Crystal record: MoPtTe4 (P2/m)

MoPtTe4 was built from ZrPtSe4 (P2/m; itself made from PtSe2 by substitution) by replacing Se by Te, then replacing Zr by Mo.

Method
The geometry is from rev-vdW-DF2 (VASP, 450 eV cutoff) under symmetry constraints.

Computing times, on virtual CPUs of a shared server
Method | k-points | One run
rev-vdW-DF2 (VASP) | 6×9×6 | 1.9 min on 2 CPUs
One run is the wall time to compute the 6-atom cell from scratch, at fixed geometry with those k-points, plus any analysis of its bands, orbitals and charges, which differs between methods.

A machine-learned potential finds that this structure, once disturbed, distorts and gains at least 66 meV per atom. The density of states is a broadened average over interpolated bands, and can be 20% or more from the value at the Fermi level itself.

Structure
The crystal is monoclinic (P2/m). Its primitive cell in JSON:
{"lattice_angstrom": [[5.8002, 0.0, -0.1235], [0.0, 3.752, 0.0], [-0.1453, 0.0, 7.1188]], "species": ["Te", "Te", "Te", "Te", "Mo", "Pt"], "fractional": [[0.2681, 0.5, 0.832], [0.7474, 0.0, 0.6695], [0.2526, 0.0, 0.3305], [0.7319, 0.5, 0.168], [0.0, 0.0, 0.0], [0.0, 0.5, 0.5]]}

Properties
Property | rev-vdW-DF2
Formation energy (eV/atom) | −0.118
Volume per atom (Å³) | 25.81
Density of states at E_F (states/eV per atom) | 0.68

It has no band gap in rev-vdW-DF2, and the states at the Fermi level are mainly Mo d and Te p.